Orthorhombic EuAuIn4 from first principles

The starting structure is Materials Project mp-1102671.

Method
VASP relaxed the atoms and the lattice in PBE+U, with PBE PAW potentials (In_d, Eu, Au), a 520 eV cutoff, Gaussian smearing of 0.1 eV, U = 6 eV on Eu f and 6×6×4 k-points along the computed cell's own vectors. The spins are collinear and spin–orbit coupling is left out, so no moment has an orbital part. An atom's moment is the part within a sphere round it, so the atoms' moments needn't add up to the cell's. In a test, a search of spin orders like the one below ended with antiparallel spins for three in four known antiferromagnets, and with parallel ones for seven in eight ferromagnets.

Computing times, on virtual CPUs of a shared Intel Xeon server
Method | k-points | Work | Runs | Total CPU time
PBE+U (VASP) | 6×6×4 | 1 cell of 12 atoms, relaxed | 7 | 46 h
A total includes any relaxation, mostly from another method's geometry, and further runs for band edges, spin states, other properties or references, whose cells and meshes can differ.

The PBE+U formation energy is against the pure elements, each relaxed by the same method, and has no fitted corrections. In a test on known compounds, such values lay typically 0.05 eV per atom from measured enthalpies, and over 0.18 in one case of ten. It doesn't show whether the crystal is stable against other compounds.

Structure
The crystal is orthorhombic (Cmcm). Its 12-atom cell in POSCAR format:
EuAuIn4
1.0
2.3593 -8.6781 0
2.3593 8.6781 0
0 0 7.665
In Eu Au
8 2 2
Direct
0.8208 0.1792 0.9504
0.1792 0.8208 0.0496
0.8208 0.1792 0.5496
0.1792 0.8208 0.4504
0.4375 0.5625 0.75
0.5625 0.4375 0.25
0 0 0
0 0 0.5
0.6264 0.3736 0.75
0.3736 0.6264 0.25
0.2753 0.7247 0.75
0.7247 0.2753 0.25

Spin moments in μB, in the same order of atoms:
PBE+U: −0.01 −0.01 −0.01 −0.01 0.00 0.00 −0.01 −0.01 6.74 6.74 −0.01 −0.01

Results
Property | Method and value
Net spin moment of the 12-atom cell | PBE+U gives 14.17 μB
Formation energy | PBE+U gives −0.386 eV/atom
Volume | PBE+U gives 26.16 Å³ per atom

In PBE+U the state given has parallel spins, and no gap or one of under 0.1 eV. Its spins started with sizes of 7 μB on Eu. The crystal was first relaxed from a start with parallel spins, and two other patterns of signs were then tried at that geometry. The first state is the one given. The nearest other had antiparallel spins that cancel, and lay within 1 meV per atom of Eu of it, above or below. So small a difference leaves the true order open. The relaxation kept the symmetry of the atoms and their starting spins. Any distortions of under 0.02 Å were then averaged out.

Experiment
The measured lattice constant a is 4.608 Å at 296 K (Sarkar et al., 2013), while PBE+U gives 4.719 Å. The measured lattice constant b is 17.0454 Å at 296 K (Sarkar et al., 2013), while PBE+U gives 17.356 Å. The measured lattice constant c is 7.5462 Å at 296 K (Sarkar et al., 2013), while PBE+U gives 7.665 Å.